Relaxed structures: Tl2CrMnCl6

A uniaxial stress strained Tl2CrMnCl6 along [100]. Positive strain is tensile. The atoms and the rest of the lattice relaxed, so that the only stress is the imposed one.

Tl2CrMnCl6 (P4/mmm), -1% uniaxial strain along [100], spin-polarized, relaxed in PBE (GPAW):
{"group": "Pmmm", "cell": {"a": 4.986, "b": 5.05, "c": 9.989}, "sites": [["Cl", "1b", 0.5, 0, 0], ["Cl", "1d", 0.5, 0, 0.5], ["Cl", "1e", 0, 0.5, 0], ["Cl", "1g", 0, 0.5, 0.5], ["Cl", "2t", 0.5, 0.5, 0.246], ["Cr", "1f", 0.5, 0.5, 0], ["Mn", "1h", 0.5, 0.5, 0.5], ["Tl", "2q", 0, 0, 0.2423]]}

Tl2CrMnCl6 (P4/mmm), -2% uniaxial strain along [100], spin-polarized, relaxed in PBE (GPAW):
{"group": "Pmmm", "cell": {"a": 4.935, "b": 5.064, "c": 10.017}, "sites": [["Cl", "1b", 0.5, 0, 0], ["Cl", "1d", 0.5, 0, 0.5], ["Cl", "1e", 0, 0.5, 0], ["Cl", "1g", 0, 0.5, 0.5], ["Cl", "2t", 0.5, 0.5, 0.2459], ["Cr", "1f", 0.5, 0.5, 0], ["Mn", "1h", 0.5, 0.5, 0.5], ["Tl", "2q", 0, 0, 0.2423]]}

Tl2CrMnCl6 (P4/mmm), -3% uniaxial strain along [100], spin-polarized, relaxed in PBE (GPAW):
{"group": "Pmmm", "cell": {"a": 4.885, "b": 5.079, "c": 10.046}, "sites": [["Cl", "1b", 0.5, 0, 0], ["Cl", "1d", 0.5, 0, 0.5], ["Cl", "1e", 0, 0.5, 0], ["Cl", "1g", 0, 0.5, 0.5], ["Cl", "2t", 0.5, 0.5, 0.2458], ["Cr", "1f", 0.5, 0.5, 0], ["Mn", "1h", 0.5, 0.5, 0.5], ["Tl", "2q", 0, 0, 0.2422]]}

Tl2CrMnCl6 (P4/mmm), -3% uniaxial strain along [100], other dimensions held, spin-polarized, relaxed in PBE (GPAW):
{"group": "Pmmm", "cell": {"a": 4.885, "b": 5.036, "c": 9.962}, "sites": [["Cl", "1b", 0.5, 0, 0], ["Cl", "1d", 0.5, 0, 0.5], ["Cl", "1e", 0, 0.5, 0], ["Cl", "1g", 0, 0.5, 0.5], ["Cl", "2t", 0.5, 0.5, 0.2461], ["Cr", "1f", 0.5, 0.5, 0], ["Mn", "1h", 0.5, 0.5, 0.5], ["Tl", "2q", 0, 0, 0.2427]]}
